Relaxed structures: Ca2B2SiO7

Films of Ca2B2SiO7 with (100) faces were cut to different thicknesses. Each has the bulk's composition, and bare surfaces. The in-plane lattice was held at the bulk's, and all atoms relaxed.

Ca2B2SiO7 (P-421m), relaxed in HSE06:
{"group": "P-42_1m", "cell": {"a": 7.096, "c": 4.817}, "sites": [["B", "4e", 0.133, 0.367, 0.0381], ["Ca", "4e", 0.1605, 0.6605, 0.5107], ["O", "2c", 0, 0.5, 0.1583], ["O", "4e", 0.1441, 0.3559, 0.7521], ["O", "8f", 0.0791, 0.1768, 0.1853], ["Si", "2a", 0, 0, 0]]}

Ca2B2SiO7 (P-421m), relaxed in r2SCAN+D4:
{"group": "P-42_1m", "cell": {"a": 7.089, "c": 4.789}, "sites": [["B", "4e", 0.1331, 0.3669, 0.0384], ["Ca", "4e", 0.1603, 0.6603, 0.5106], ["O", "2c", 0, 0.5, 0.159], ["O", "4e", 0.1443, 0.3557, 0.7508], ["O", "8f", 0.0787, 0.1762, 0.1879], ["Si", "2a", 0, 0, 0]]}

The (100) surface of Ca2B2SiO7 (P-421m), 3.5 Å film, relaxed in HSE06:
12
Lattice="7.0962 0 0 0 4.8169 0 0 0 15.5089" pbc="T T F"
O 6.485 0.944 6.508
O 2.705 1.094 6.701
Ca 4.865 2.238 6.797
B 2.475 4.699 7.149
O 1.281 3.992 7.272
Si 0 0.18 7.754
O 3.548 3.946 7.754
O 5.815 3.992 8.237
B 4.621 4.699 8.36
Ca 2.231 2.238 8.712
O 4.392 1.094 8.808
O 0.611 0.944 9.001

The (100) surface of Ca2B2SiO7 (P-421m), 3.5 Å film, relaxed in PBEsol:
12
Lattice="7.0951 0 0 0 4.7909 0 0 0 15.5089" pbc="T T F"
O 6.465 0.934 6.502
O 2.691 1.113 6.708
Ca 4.858 2.228 6.805
B 2.468 4.679 7.15
O 1.278 3.946 7.256
Si 0 0.173 7.754
O 3.548 3.926 7.754
O 5.818 3.946 8.253
B 4.628 4.679 8.359
Ca 2.237 2.228 8.704
O 4.404 1.113 8.801
O 0.63 0.934 9.007

The (100) surface of Ca2B2SiO7 (P-421m), 3.5 Å film, relaxed in r2SCAN:
12
Lattice="7.1028 0 0 0 4.8061 0 0 0 15.5089" pbc="T T F"
O 6.488 0.939 6.507
O 2.699 1.102 6.704
Ca 4.865 2.237 6.788
B 2.473 4.69 7.148
O 1.279 3.974 7.267
Si 0 0.174 7.754
O 3.551 3.938 7.754
O 5.823 3.974 8.241
B 4.63 4.69 8.361
Ca 2.238 2.237 8.721
O 4.404 1.102 8.805
O 0.614 0.939 9.002

The (100) surface of Ca2B2SiO7 (P-421m), 3.5 Å film, relaxed in r2SCAN+D4:
12
Lattice="7.0891 0 0 0 4.7888 0 0 0 15.5089" pbc="T T F"
O 6.472 0.932 6.507
O 2.693 1.103 6.701
Ca 4.852 2.233 6.781
B 2.467 4.674 7.145
O 1.276 3.954 7.262
Si 0 0.17 7.754
O 3.545 3.925 7.754
O 5.814 3.954 8.247
B 4.622 4.674 8.364
Ca 2.237 2.233 8.728
O 4.396 1.103 8.808
O 0.618 0.932 9.002

The (100) surface of Ca2B2SiO7 (P-421m), 7.1 Å film, relaxed in HSE06:
24
Lattice="7.0962 0 0 0 4.8169 0 0 0 19.0564" pbc="T T F"
O 6.53 1.014 6.599
Ca 4.744 2.152 6.725
O 2.627 1.223 6.771
B 2.504 4.788 7.148
O 1.307 4.083 7.364
O 3.619 4.024 7.556
Si 7.05 0.13 7.781
O 5.858 3.912 8.319
B 4.526 4.573 8.651
O 4.547 1.14 8.762
Ca 2.333 2.422 8.862
O 0.479 0.951 9.143
O 4.028 3.866 9.913
Ca 5.881 2.395 10.195
O 0.999 3.677 10.295
B 0.978 0.244 10.406
O 2.309 0.905 10.738
Si 3.502 4.687 11.275
O 0.071 0.793 11.501
O 4.855 0.733 11.692
B 6.052 0.029 11.909
Ca 1.196 2.665 12.332
O 6.175 3.594 12.286
O 2.982 3.803 12.457

The (100) surface of Ca2B2SiO7 (P-421m), 7.1 Å film, relaxed in PBEsol:
24
Lattice="7.0951 0 0 0 4.7909 0 0 0 19.0564" pbc="T T F"
O 6.519 1.002 6.577
Ca 4.741 2.135 6.74
O 2.619 1.236 6.792
B 2.5 4.762 7.157
O 1.306 4.039 7.365
O 3.624 3.992 7.556
Si 7.045 0.127 7.775
O 5.86 3.865 8.325
B 4.529 4.54 8.656
O 4.556 1.14 8.766
Ca 2.341 2.409 8.864
O 0.478 0.963 9.138
O 4.025 3.828 9.918
Ca 5.888 2.382 10.192
O 1.008 3.651 10.29
B 0.982 0.251 10.401
O 2.312 0.926 10.732
Si 3.497 4.664 11.282
O 0.076 0.799 11.501
O 4.854 0.752 11.692
B 6.048 0.029 11.9
Ca 1.194 2.656 12.317
O 6.167 3.555 12.264
O 2.971 3.789 12.48

The (100) surface of Ca2B2SiO7 (P-421m), 7.1 Å film, relaxed in r2SCAN:
24
Lattice="7.1028 0 0 0 4.8061 0 0 0 19.0564" pbc="T T F"
O 6.536 1.008 6.593
Ca 4.75 2.152 6.721
O 2.621 1.227 6.777
B 2.502 4.776 7.149
O 1.306 4.063 7.364
O 3.623 4.012 7.554
Si 7.057 0.125 7.778
O 5.867 3.895 8.32
B 4.531 4.563 8.653
O 4.552 1.142 8.763
Ca 2.343 2.414 8.862
O 0.478 0.953 9.138
O 4.029 3.853 9.919
Ca 5.895 2.393 10.194
O 1.001 3.665 10.293
B 0.98 0.243 10.404
O 2.315 0.912 10.737
Si 3.506 4.681 11.278
O 0.072 0.794 11.503
O 4.858 0.744 11.692
B 6.054 0.03 11.907
Ca 1.199 2.654 12.335
O 6.173 3.579 12.279
O 2.984 3.798 12.464

The (100) surface of Ca2B2SiO7 (P-421m), 7.1 Å film, relaxed in r2SCAN+D4:
24
Lattice="7.0891 0 0 0 4.7888 0 0 0 19.0564" pbc="T T F"
O 6.522 1.001 6.591
Ca 4.741 2.146 6.72
O 2.613 1.225 6.777
B 2.497 4.758 7.15
O 1.303 4.041 7.367
O 3.618 3.996 7.556
Si 7.044 0.123 7.779
O 5.857 3.876 8.323
B 4.523 4.546 8.655
O 4.544 1.141 8.764
Ca 2.342 2.404 8.863
O 0.476 0.953 9.136
O 4.021 3.836 9.921
Ca 5.886 2.385 10.193
O 0.999 3.648 10.292
B 0.978 0.243 10.401
O 2.312 0.913 10.734
Si 3.499 4.666 11.278
O 0.073 0.793 11.501
O 4.848 0.747 11.689
B 6.041 0.031 11.906
Ca 1.197 2.643 12.336
O 6.158 3.564 12.279
O 2.978 3.788 12.465

The (100) surface of Ca2B2SiO7 (P-421m), 10.6 Å film, relaxed in HSE06:
36
Lattice="7.0962 0 0 0 4.8169 0 0 0 22.604" pbc="T T F"
O 6.495 0.965 6.547
Ca 4.747 2.154 6.744
O 2.658 1.185 6.778
B 2.51 4.755 7.163
O 1.308 4.032 7.281
Si 7.066 0.096 7.717
O 3.6 4.005 7.664
O 5.862 3.911 8.314
B 4.546 4.583 8.695
O 4.568 1.146 8.8
Ca 2.351 2.391 8.892
O 0.557 0.9 9.046
O 4.086 3.893 10.026
Ca 5.967 2.449 10.17
O 1.025 3.62 10.301
B 0.936 0.185 10.356
O 2.3 0.882 10.748
O 0 0.761 11.302
Si 3.548 4.799 11.302
O 4.796 0.882 11.856
B 6.16 0.185 12.248
O 6.071 3.62 12.303
Ca 1.129 2.449 12.434
O 3.01 3.893 12.578
O 6.539 0.9 13.558
Ca 4.745 2.391 13.712
O 2.528 1.146 13.804
B 2.55 4.583 13.909
O 1.235 3.911 14.29
Si 0.03 0.096 14.887
O 3.496 4.005 14.94
O 5.788 4.032 15.323
B 4.587 4.755 15.441
O 4.438 1.185 15.826
Ca 2.349 2.154 15.859
O 0.601 0.965 16.057

The (100) surface of Ca2B2SiO7 (P-421m), 10.6 Å film, relaxed in PBEsol:
36
Lattice="7.0951 0 0 0 4.7909 0 0 0 22.604" pbc="T T F"
O 6.482 0.955 6.526
O 2.651 1.202 6.799
Ca 4.746 2.141 6.763
B 2.507 4.733 7.172
O 1.309 3.99 7.282
Si 7.063 0.095 7.711
O 3.606 3.977 7.663
O 5.866 3.868 8.319
B 4.552 4.552 8.698
O 4.577 1.148 8.807
Ca 2.356 2.383 8.896
O 0.556 0.913 9.043
O 4.086 3.854 10.026
Ca 5.972 2.437 10.175
O 1.027 3.592 10.302
B 0.938 0.19 10.352
O 2.299 0.896 10.745
O 0 0.768 11.302
Si 3.548 4.774 11.302
O 4.796 0.896 11.859
B 6.157 0.19 12.251
O 6.068 3.592 12.302
Ca 1.123 2.437 12.429
O 3.009 3.854 12.578
O 6.539 0.913 13.561
Ca 4.739 2.383 13.708
O 2.518 1.148 13.797
B 2.544 4.552 13.905
O 1.23 3.868 14.285
Si 0.032 0.095 14.893
O 3.489 3.977 14.941
O 5.786 3.99 15.322
B 4.588 4.733 15.432
O 4.444 1.202 15.805
Ca 2.349 2.141 15.841
O 0.613 0.955 16.078

The (100) surface of Ca2B2SiO7 (P-421m), 10.6 Å film, relaxed in r2SCAN:
36
Lattice="7.1028 0 0 0 4.8061 0 0 0 22.604" pbc="T T F"
O 6.5 0.957 6.538
Ca 4.756 2.157 6.739
O 2.654 1.192 6.785
B 2.51 4.745 7.163
O 1.31 4.014 7.283
Si 7.074 0.093 7.713
O 3.607 3.995 7.659
O 5.872 3.894 8.313
B 4.554 4.573 8.693
O 4.576 1.147 8.799
Ca 2.361 2.385 8.891
O 0.554 0.905 9.04
O 4.088 3.878 10.028
Ca 5.973 2.443 10.172
O 1.026 3.609 10.298
B 0.934 0.185 10.353
O 2.305 0.889 10.748
O 0 0.761 11.302
Si 3.551 4.79 11.302
O 4.797 0.889 11.856
B 6.169 0.185 12.251
O 6.077 3.609 12.306
Ca 1.13 2.443 12.432
O 3.015 3.878 12.576
O 6.549 0.905 13.564
Ca 4.742 2.385 13.713
O 2.527 1.147 13.805
B 2.549 4.573 13.911
O 1.23 3.894 14.291
Si 0.029 0.093 14.891
O 3.496 3.995 14.945
O 5.793 4.014 15.321
B 4.593 4.745 15.441
O 4.449 1.192 15.819
Ca 2.347 2.157 15.865
O 0.602 0.957 16.066

The (100) surface of Ca2B2SiO7 (P-421m), 10.6 Å film, relaxed in r2SCAN+D4:
36
Lattice="7.0891 0 0 0 4.7888 0 0 0 22.604" pbc="T T F"
O 6.487 0.951 6.54
Ca 4.748 2.151 6.742
O 2.647 1.191 6.788
B 2.505 4.728 7.167
O 1.307 3.993 7.29
Si 7.061 0.091 7.718
O 3.602 3.979 7.662
O 5.864 3.876 8.32
B 4.546 4.556 8.698
O 4.567 1.147 8.805
Ca 2.36 2.377 8.896
O 0.553 0.906 9.042
O 4.079 3.86 10.031
Ca 5.962 2.435 10.176
O 1.026 3.593 10.3
B 0.934 0.186 10.354
O 2.302 0.891 10.75
O 0 0.76 11.302
Si 3.545 4.773 11.302
O 4.787 0.891 11.854
B 6.155 0.186 12.25
O 6.063 3.593 12.304
Ca 1.127 2.435 12.428
O 3.01 3.86 12.573
O 6.536 0.906 13.562
Ca 4.729 2.377 13.708
O 2.522 1.147 13.799
B 2.543 4.556 13.906
O 1.226 3.876 14.284
Si 0.028 0.091 14.886
O 3.487 3.979 14.942
O 5.782 3.993 15.314
B 4.584 4.728 15.437
O 4.443 1.191 15.816
Ca 2.342 2.151 15.862
O 0.602 0.951 16.064
